Relaxed structures: Sn3Ge3Se5Te

One point defect at a time was put into Sn3Ge3Se5Te: Sn-on-Ge antisite (next to 6 Se); Sn vacancy (next to 5 Se and 1 Te); Te-on-Sn antisite (next to 5 Se and 1 Te). The perfect cell has 36 atoms. Its lattice was held, and the atoms relaxed.

Sn3Ge3Se5Te (P1), relaxed in r2SCAN:
36
Lattice="2.3784 4.1144 -8.3864 -9.4447 -2.0572 0.4363 -2.3784 8.2288 8.3864" pbc="T T T"
Se 1.739 6.178 -6.264
Ge -4.565 4.106 -5.425
Se -2.077 4.112 -4.552
Sn -8.094 2.056 -3.933
Se -5.439 2.064 -3.099
Se -5.439 6.178 -3.099
Ge -2.309 2.042 -2.862
Ge -2.309 6.157 -2.862
Te 0.394 2.058 -1.936
Te 0.394 6.172 -1.936
Te 0.394 10.287 -1.936
Sn -5.72 0.001 -1.214
Sn -5.72 4.116 -1.214
Sn -5.72 8.23 -1.214
Se -2.968 0.01 -0.515
Se -2.968 4.125 -0.515
Se -2.968 8.239 -0.515
Ge -9.25 2.054 0.45
Ge -9.25 6.169 0.45
Ge -9.25 10.283 0.45
Se -6.735 2.058 1.264
Se -6.735 6.173 1.264
Se -6.735 10.287 1.264
Sn -3.319 2.06 1.35
Sn -3.319 6.174 1.35
Sn -3.319 10.289 1.35
Se -0.639 6.178 2.123
Se -0.639 10.292 2.123
Ge -6.944 4.106 2.961
Ge -6.944 8.221 2.961
Se -4.456 4.112 3.834
Se -4.456 8.227 3.834
Sn -10.472 2.056 4.453
Sn -10.472 6.17 4.453
Se -7.818 6.178 5.287
Ge -4.687 6.157 5.524

Sn3Ge3Se5Te (P1), relaxed in PBEsol:
36
Lattice="2.0005 4.0966 -8.0695 -9.0429 -2.0483 0.1081 -2.0005 8.1933 8.0695" pbc="T T T"
Ge -6.971 2.05 -7.888
Ge -4.617 4.089 -5.393
Se -2.049 4.094 -4.529
Sn -7.963 2.047 -4.046
Se -5.216 2.055 -3.291
Se -5.216 6.151 -3.291
Ge -2.385 2.034 -2.795
Ge -2.385 6.131 -2.795
Te 0.351 2.051 -1.889
Te 0.351 6.148 -1.889
Te 0.351 10.244 -1.889
Sn -5.573 -0.001 -1.332
Sn -5.573 4.096 -1.332
Sn -5.573 8.193 -1.332
Se -2.773 0.008 -0.63
Se -2.773 4.104 -0.63
Se -2.773 8.201 -0.63
Ge -8.971 2.05 0.182
Ge -8.971 6.147 0.182
Se -6.331 2.05 0.921
Se -6.331 6.147 0.921
Se -6.331 10.243 0.921
Sn -3.261 2.048 1.286
Sn -3.261 6.144 1.286
Sn -3.261 10.241 1.286
Se -9.511 0.006 2.1
Se -9.511 4.103 2.1
Se -9.511 8.199 2.1
Ge -6.617 4.089 2.676
Ge -6.617 8.186 2.676
Se -4.049 4.094 3.54
Se -4.049 8.191 3.54
Sn -9.963 2.047 4.023
Sn -9.963 6.144 4.023
Se -7.217 6.151 4.779
Ge -4.386 6.131 5.275

A neutral Sn-on-Ge antisite (next to 6 Se) in Sn3Ge3Se5Te (P1), 36-atom cell, relaxed in r2SCAN:
36
Lattice="2.3784 4.1144 -8.3864 -9.4447 -2.0572 0.4363 -2.3784 8.2288 8.3864" pbc="T T T"
Se 1.689 6.163 -6.253
Sn -4.634 4.112 -5.355
Se -1.942 4.113 -4.503
Sn -8.117 2.043 -3.904
Se -5.439 2.047 -3.062
Se -5.454 6.188 -3.121
Ge -2.276 6.165 -2.856
Ge -2.256 2.042 -2.841
Te 0.421 2.047 -1.913
Te 0.402 6.195 -1.938
Te 0.387 10.272 -1.95
Sn -5.707 -0.013 -1.191
Sn -5.716 4.129 -1.208
Sn -5.727 8.237 -1.209
Se -2.952 0.002 -0.517
Se -2.962 4.12 -0.523
Se -2.968 8.241 -0.512
Ge -9.259 2.097 0.431
Ge -9.258 10.234 0.434
Ge -9.268 6.177 0.456
Se -6.745 2.175 1.195
Se -6.742 10.162 1.197
Sn -3.35 2.059 1.336
Se -6.743 6.176 1.255
Sn -3.323 6.178 1.346
Sn -3.322 10.29 1.35
Se -0.644 6.186 2.113
Se -0.652 10.292 2.136
Ge -6.948 4.136 2.948
Ge -6.938 8.196 2.95
Se -4.446 4.114 3.824
Se -4.436 8.218 3.825
Sn -10.49 2.066 4.44
Sn -10.484 6.173 4.462
Se -7.829 6.183 5.307
Ge -4.689 6.161 5.508

A neutral Sn-on-Ge antisite (next to 6 Se) in Sn3Ge3Se5Te (P1), 36-atom cell, relaxed in PBEsol:
36
Lattice="2.0005 4.0966 -8.0695 -9.0429 -2.0483 0.1081 -2.0005 8.1933 8.0695" pbc="T T T"
Sn -4.657 4.095 -5.355
Se -1.923 4.091 -4.489
Sn -7.968 2.036 -4.026
Se -5.222 6.193 -3.298
Se -5.193 2.017 -3.233
Ge -2.363 2.019 -2.771
Ge -2.366 6.144 -2.782
Te 0.372 2.043 -1.872
Te 0.358 6.164 -1.895
Te 0.352 10.239 -1.898
Sn -5.57 -0.03 -1.31
Sn -5.571 4.112 -1.327
Sn -5.58 8.203 -1.323
Se -2.756 0 -0.624
Se -2.765 4.11 -0.636
Se -2.762 8.199 -0.63
Ge -9.001 2.073 0.16
Ge -8.994 6.155 0.181
Ge -8.996 10.216 0.172
Se -6.337 2.154 0.838
Se -6.329 6.153 0.912
Se -6.323 10.136 0.864
Sn -3.302 2.052 1.278
Sn -3.269 6.146 1.286
Sn -3.262 10.232 1.293
Se -0.538 2.049 1.981
Se -9.511 4.112 2.093
Se -9.513 8.198 2.105
Ge -6.627 4.11 2.666
Ge -6.614 8.156 2.671
Se -4.041 4.099 3.535
Se -4.037 8.186 3.542
Sn -9.98 2.06 4.012
Sn -9.969 6.145 4.026
Se -7.215 6.153 4.782
Ge -4.39 6.129 5.273

A neutral Sn vacancy (next to 5 Se and 1 Te) in Sn3Ge3Se5Te (P1), 36-atom cell, relaxed in r2SCAN:
35
Lattice="2.3784 4.1144 -8.3864 -9.4447 -2.0572 0.4363 -2.3784 8.2288 8.3864" pbc="T T T"
Se -7.653 4.076 -5.753
Ge -4.514 4.139 -5.432
Se -2.006 4.071 -4.518
Sn -7.929 2.075 -3.87
Se -5.323 6.286 -3.266
Se -5.355 2.048 -3.089
Ge -2.431 2.025 -2.931
Ge -2.236 6.123 -2.767
Te 0.31 2.074 -1.952
Te 0.366 10.317 -1.971
Te 0.466 6.17 -1.897
Sn -5.769 0.102 -1.272
Sn -5.738 8.177 -1.263
Se -3.082 0.028 -0.458
Se -2.785 4.103 -0.462
Se -3.043 8.232 -0.494
Ge -0.147 4.117 -0.054
Ge -9.12 6.205 0.43
Ge -9.217 10.308 0.424
Se -6.701 6.315 1.12
Se -6.724 10.315 1.167
Sn -3.378 6.12 1.321
Se -6.589 1.961 1.36
Sn -3.395 2.094 1.387
Sn -3.411 10.292 1.377
Se -0.682 6.229 2.137
Se -0.708 10.314 2.13
Ge -6.984 8.225 2.883
Ge -6.953 3.817 3.127
Se -4.488 8.216 3.794
Se -4.45 4.072 3.942
Sn -10.348 2.063 4.45
Sn -10.457 6.184 4.451
Se -7.818 6.226 5.266
Ge -4.757 6.141 5.512

A neutral Sn vacancy (next to 5 Se and 1 Te) in Sn3Ge3Se5Te (P1), 36-atom cell, relaxed in PBEsol:
35
Lattice="2.0005 4.0966 -8.0695 -9.0429 -2.0483 0.1081 -2.0005 8.1933 8.0695" pbc="T T T"
Ge -6.911 2.062 -7.869
Ge -4.597 4.2 -5.378
Se -1.984 4.094 -4.533
Sn -7.856 2.077 -4.021
Se -5.179 6.2 -3.38
Se -5.171 1.999 -3.314
Ge -2.454 2.037 -2.859
Ge -2.288 6.117 -2.699
Te 0.307 2.063 -1.927
Te 0.444 6.157 -1.902
Te 0.321 10.246 -1.906
Sn -5.6 0.066 -1.357
Sn -5.612 8.104 -1.26
Se -2.833 0.029 -0.644
Se -2.724 4.099 -0.626
Se -2.837 8.191 -0.64
Ge -0.173 4.106 0.009
Ge -8.814 6.13 0.216
Se -6.315 6.215 0.879
Se -6.333 10.246 0.867
Se -6.253 2.001 0.951
Sn -3.364 2.055 1.279
Sn -3.336 6.098 1.261
Sn -3.308 10.254 1.284
Se -0.492 6.175 1.965
Se -0.504 10.258 1.97
Se -9.47 0.012 2.099
Ge -6.609 3.901 2.789
Ge -6.66 8.225 2.756
Se -4.035 8.194 3.526
Se -4.032 4.087 3.57
Sn -9.876 2.05 4.035
Sn -9.97 6.134 4.032
Se -7.225 6.167 4.791
Ge -4.464 6.106 5.273

A neutral Te-on-Sn antisite (next to 5 Se and 1 Te) in Sn3Ge3Se5Te (P1), 36-atom cell, relaxed in r2SCAN:
36
Lattice="2.3784 4.1144 -8.3864 -9.4447 -2.0572 0.4363 -2.3784 8.2288 8.3864" pbc="T T T"
Se 1.666 6.177 -6.247
Ge -4.634 4.008 -5.361
Se -2.125 4.118 -4.562
Sn -8.055 2.028 -3.938
Se -5.357 1.878 -3.355
Se -5.17 6.404 -3.357
Ge -2.376 6.154 -2.94
Ge -2.338 2.032 -2.843
Te 0.379 10.302 -1.964
Te 0.369 2.068 -1.931
Te -8.876 4.096 -1.402
Sn -5.711 0.051 -1.298
Sn -5.688 8.185 -1.222
Te -5.823 4.074 -1.008
Se -2.987 0.026 -0.538
Se -3.07 4.158 -0.465
Se -2.989 8.248 -0.482
Ge -9.264 10.284 0.425
Ge -9.278 2.04 0.518
Ge -9.072 6.204 0.45
Se -6.608 6.287 1.128
Se -6.744 10.321 1.239
Sn -3.408 2.073 1.35
Sn -3.366 10.309 1.339
Se -6.851 1.918 1.411
Sn -3.386 6.188 1.389
Se -0.691 10.3 2.109
Se -0.65 6.162 2.159
Ge -6.976 8.324 2.989
Ge -6.996 3.959 3.082
Se -4.413 4.074 3.829
Se -4.482 8.269 3.862
Sn -10.326 2.056 4.463
Sn -10.445 6.184 4.472
Se -7.809 6.205 5.264
Ge -4.708 6.155 5.533

A neutral Te-on-Sn antisite (next to 5 Se and 1 Te) in Sn3Ge3Se5Te (P1), 36-atom cell, relaxed in PBEsol:
36
Lattice="2.0005 4.0966 -8.0695 -9.0429 -2.0483 0.1081 -2.0005 8.1933 8.0695" pbc="T T T"
Ge -6.976 2.046 -7.888
Ge -4.647 4.029 -5.37
Se -2.055 4.116 -4.542
Sn -7.967 2.021 -4.042
Se -5.193 1.927 -3.414
Se -5.106 6.309 -3.437
Ge -2.448 6.127 -2.864
Ge -2.402 2.011 -2.8
Te 0.336 2.062 -1.885
Te 0.373 10.262 -1.889
Te 0.454 6.146 -1.837
Sn -5.576 -0.002 -1.351
Sn -5.556 8.166 -1.294
Te -5.655 4.071 -1.235
Se -2.772 0.022 -0.645
Se -2.808 4.13 -0.637
Se -2.727 8.224 -0.636
Ge -8.992 2.014 0.228
Ge -8.913 6.168 0.196
Se -6.279 6.227 0.862
Se -6.332 10.286 0.895
Se -6.41 1.939 1.029
Sn -3.304 2.052 1.26
Sn -3.3 6.149 1.269
Sn -3.277 10.232 1.271
Se -0.515 2.057 2.014
Se -9.495 4.108 2.122
Se -9.529 8.216 2.097
Ge -6.667 4.002 2.741
Ge -6.623 8.232 2.728
Se -3.99 4.103 3.526
Se -4.021 8.212 3.548
Sn -9.98 2.051 4.026
Sn -9.937 6.15 4.034
Se -7.189 6.169 4.765
Ge -4.384 6.123 5.282
